Relaxed structures: ScN

Superlattices of ScN and YN were built with (001) interfaces. Each has n planes of Sc and then n of Y, and n was varied. Each stands free: its atoms and lattice relaxed, so the two kinds of layer share one in-plane lattice. The two pure crystals are given unstrained, in the same structure.

ScN (Fm-3m), relaxed in r2SCAN (VASP):
{"group": "Fm-3m", "cell": {"a": 4.51}, "sites": [["N", "4b", 0, 0, 0.5], ["Sc", "4a", 0, 0, 0]]}

ScN (Fm-3m), relaxed in WC (Quantum ESPRESSO):
{"group": "Fm-3m", "cell": {"a": 4.472}, "sites": [["N", "4b", 0, 0, 0.5], ["Sc", "4a", 0, 0, 0]]}

ScN (Fm-3m), relaxed in revTPSS (VASP):
{"group": "Fm-3m", "cell": {"a": 4.513}, "sites": [["N", "4b", 0, 0, 0.5], ["Sc", "4a", 0, 0, 0]]}

ScN (Fm-3m), relaxed in MS-B86bl (VASP):
{"group": "Fm-3m", "cell": {"a": 4.525}, "sites": [["N", "4b", 0, 0, 0.5], ["Sc", "4a", 0, 0, 0]]}

ScN (Fm-3m), relaxed in vdW-DF-cx (SIESTA):
{"group": "Fm-3m", "cell": {"a": 4.481}, "sites": [["N", "4b", 0, 0, 0.5], ["Sc", "4a", 0, 0, 0]]}

YScN2 (P4/mmm), 1 + 1 superlattice, relaxed in r2SCAN (VASP):
{"group": "P4/mmm", "cell": {"a": 3.343, "c": 4.715}, "sites": [["N", "1b", 0, 0, 0.5], ["N", "1c", 0.5, 0.5, 0], ["Sc", "1d", 0.5, 0.5, 0.5], ["Y", "1a", 0, 0, 0]]}

YScN2 (P4/mmm), 1 + 1 superlattice, relaxed in PBEsol (VASP):
{"group": "P4/mmm", "cell": {"a": 3.315, "c": 4.675}, "sites": [["N", "1b", 0, 0, 0.5], ["N", "1c", 0.5, 0.5, 0], ["Sc", "1d", 0.5, 0.5, 0.5], ["Y", "1a", 0, 0, 0]]}

YScN2 (P4/mmm), 1 + 1 superlattice, relaxed in WC (Quantum ESPRESSO):
{"group": "P4/mmm", "cell": {"a": 3.319, "c": 4.679}, "sites": [["N", "1b", 0, 0, 0.5], ["N", "1c", 0.5, 0.5, 0], ["Sc", "1d", 0.5, 0.5, 0.5], ["Y", "1a", 0, 0, 0]]}

YScN2 (P4/mmm), 1 + 1 superlattice, relaxed in revTPSS (VASP):
{"group": "P4/mmm", "cell": {"a": 3.342, "c": 4.715}, "sites": [["N", "1b", 0, 0, 0.5], ["N", "1c", 0.5, 0.5, 0], ["Sc", "1d", 0.5, 0.5, 0.5], ["Y", "1a", 0, 0, 0]]}

YScN2 (P4/mmm), 1 + 1 superlattice, relaxed in MS-B86bl (VASP):
{"group": "P4/mmm", "cell": {"a": 3.354, "c": 4.735}, "sites": [["N", "1b", 0, 0, 0.5], ["N", "1c", 0.5, 0.5, 0], ["Sc", "1d", 0.5, 0.5, 0.5], ["Y", "1a", 0, 0, 0]]}

YScN2 (P4/mmm), 1 + 1 superlattice, relaxed in HSE06 (VASP):
{"group": "P4/mmm", "cell": {"a": 3.331, "c": 4.699}, "sites": [["N", "1b", 0, 0, 0.5], ["N", "1c", 0.5, 0.5, 0], ["Sc", "1d", 0.5, 0.5, 0.5], ["Y", "1a", 0, 0, 0]]}

YScN2 (P4/mmm), 1 + 1 superlattice, relaxed in vdW-DF-cx (SIESTA):
{"group": "P4/mmm", "cell": {"a": 3.327, "c": 4.688}, "sites": [["N", "1b", 0, 0, 0.5], ["N", "1c", 0.5, 0.5, 0], ["Sc", "1d", 0.5, 0.5, 0.5], ["Y", "1a", 0, 0, 0]]}

YScN2 (P4/nmm), 2 + 2 superlattice, relaxed in r2SCAN (VASP):
{"group": "P4/nmm", "origin": 2, "cell": {"a": 3.35, "c": 9.393}, "sites": [["N", "2c", 0.25, 0.25, 0.3853], ["N", "2c", 0.25, 0.25, 0.8637], ["Sc", "2c", 0.25, 0.25, 0.6164], ["Y", "2c", 0.25, 0.25, 0.1339]]}

YScN2 (P4/nmm), 2 + 2 superlattice, relaxed in PBEsol (VASP):
{"group": "P4/nmm", "origin": 2, "cell": {"a": 3.322, "c": 9.314}, "sites": [["N", "2c", 0.25, 0.25, 0.3851], ["N", "2c", 0.25, 0.25, 0.8639], ["Sc", "2c", 0.25, 0.25, 0.6166], ["Y", "2c", 0.25, 0.25, 0.1336]]}

YScN2 (P4/nmm), 2 + 2 superlattice, relaxed in HSE06 (VASP):
{"group": "P4/nmm", "origin": 2, "cell": {"a": 3.338, "c": 9.359}, "sites": [["N", "2c", 0.25, 0.25, 0.3853], ["N", "2c", 0.25, 0.25, 0.8636], ["Sc", "2c", 0.25, 0.25, 0.6164], ["Y", "2c", 0.25, 0.25, 0.1339]]}

YScN2 (P4/mmm), 3 + 3 superlattice, relaxed in r2SCAN (VASP):
{"group": "P4/mmm", "cell": {"a": 3.349, "c": 14.091}, "sites": [["N", "1a", 0, 0, 0], ["N", "1d", 0.5, 0.5, 0.5], ["N", "2g", 0, 0, 0.345], ["N", "2h", 0.5, 0.5, 0.1789], ["Sc", "1b", 0, 0, 0.5], ["Sc", "2h", 0.5, 0.5, 0.3443], ["Y", "1c", 0.5, 0.5, 0], ["Y", "2g", 0, 0, 0.1776]]}

YScN2 (P4/mmm), 3 + 3 superlattice, relaxed in PBEsol (VASP):
{"group": "P4/mmm", "cell": {"a": 3.321, "c": 13.97}, "sites": [["N", "1a", 0, 0, 0], ["N", "1d", 0.5, 0.5, 0.5], ["N", "2g", 0, 0, 0.3447], ["N", "2h", 0.5, 0.5, 0.1785], ["Sc", "1b", 0, 0, 0.5], ["Sc", "2h", 0.5, 0.5, 0.3441], ["Y", "1c", 0.5, 0.5, 0], ["Y", "2g", 0, 0, 0.1773]]}

YScN2 (P4/mmm), 3 + 3 superlattice, relaxed in HSE06 (VASP):
{"group": "P4/mmm", "cell": {"a": 3.337, "c": 14.041}, "sites": [["N", "1a", 0, 0, 0], ["N", "1d", 0.5, 0.5, 0.5], ["N", "2g", 0, 0, 0.3449], ["N", "2h", 0.5, 0.5, 0.1789], ["Sc", "1b", 0, 0, 0.5], ["Sc", "2h", 0.5, 0.5, 0.3443], ["Y", "1c", 0.5, 0.5, 0], ["Y", "2g", 0, 0, 0.1776]]}

YN (Fm-3m), relaxed in r2SCAN (VASP):
{"group": "Fm-3m", "cell": {"a": 4.896}, "sites": [["N", "4b", 0, 0, 0.5], ["Y", "4a", 0, 0, 0]]}

YN (Fm-3m), relaxed in revTPSS (VASP):
{"group": "Fm-3m", "cell": {"a": 4.895}, "sites": [["N", "4b", 0, 0, 0.5], ["Y", "4a", 0, 0, 0]]}

YN (Fm-3m), relaxed in MS-B86bl (VASP):
{"group": "Fm-3m", "cell": {"a": 4.911}, "sites": [["N", "4b", 0, 0, 0.5], ["Y", "4a", 0, 0, 0]]}

YN (Fm-3m), relaxed in vdW-DF-cx (SIESTA):
{"group": "Fm-3m", "cell": {"a": 4.871}, "sites": [["N", "4b", 0, 0, 0.5], ["Y", "4a", 0, 0, 0]]}
